Orthorhombic LaZn2GeP from first principles

This crystal was derived from LaZn2GeN (Cmcm) by replacing N by C, then replacing C by P.

How was it computed?
r2SCAN: meta-GGA DFT (VASP), gave the structure
PBEsol: plane-wave DFT (VASP), relaxed for itself
MACE-MPA-0: machine-learned potential, relaxed for itself

Computing times, on virtual CPUs of a shared Intel Xeon server
Method | k-points | One run
r2SCAN (VASP) | 9×9×5 | not given
r2SCAN (GPAW) | 9×9×5 | 2.3 h on 8 CPUs
PBEsol (VASP) | 9×9×5 | not given
v2-sregTM (VASP) | 9×9×5 | not given
MACE-MPA-0 | n/a | under 1 s on 1 CPU
One run is the wall time to compute the 10-atom cell from scratch, at fixed geometry with those k-points, plus any analysis of its bands, orbitals and charges, which differs between methods.

The formation energy's elemental references include orthorhombic P. The density of states is a broadened average over interpolated bands, and can be 20% or more from the value at the Fermi level itself.

Where are the atoms?
The crystal is orthorhombic (Cmcm). Its primitive cell in extended XYZ format, in Å:
10
Lattice="-5.4476 -3.9412 0 6.7238 0.0266 0 0 0 7.7942" pbc="T T T"
P 0 0 0
P 0 0 3.897
Zn -3.254 -3.226 0.518
Zn 4.53 -0.689 7.276
Zn 4.53 -0.689 4.416
Zn -3.254 -3.226 3.379
Ge 3.504 -1.023 1.949
Ge -2.228 -2.892 5.846
La -0.105 -2.2 1.949
La 1.381 -1.715 5.846

What is known of its stability?
At 0 K, MACE-MPA-0 finds no imaginary vibration in a supercell of 80 atoms.

What does the calculation predict?
Formation energy (eV/atom): r2SCAN gives −0.677, PBEsol gives −0.590, MACE-MPA-0 gives −0.596
Volume per atom (Å³): r2SCAN gives 20.54, PBEsol gives 19.87, MACE-MPA-0 gives 20.79
Bulk modulus (GPa): MACE-MPA-0 gives 66
Density of states at E_F (states/eV per atom): r2SCAN gives 0.21, PBEsol gives 0.27

It has no band gap in r2SCAN.